Relaxed structures: AlB2Sb3

In AlB2Sb3, every Sb atom was replaced by P or As. Each began in the structure of AlB2Sb3, and the atoms and the lattice relaxed within its symmetry.

AlB2P3 (P-6m2), unstable to distortion according to a learned potential, relaxed in PBE+D3(BJ):
{"group": "P-6m2", "cell": {"a": 3.225, "c": 20.47}, "sites": [["Al", "2g", 0, 0, 0.2224], ["B", "1a", 0, 0, 0], ["B", "1b", 0, 0, 0.5], ["B", "2g", 0, 0, 0.3288], ["P", "1c", "1/3", "2/3", 0], ["P", "1f", "2/3", "1/3", 0.5], ["P", "2h", "1/3", "2/3", 0.3442], ["P", "2i", "2/3", "1/3", 0.152]]}
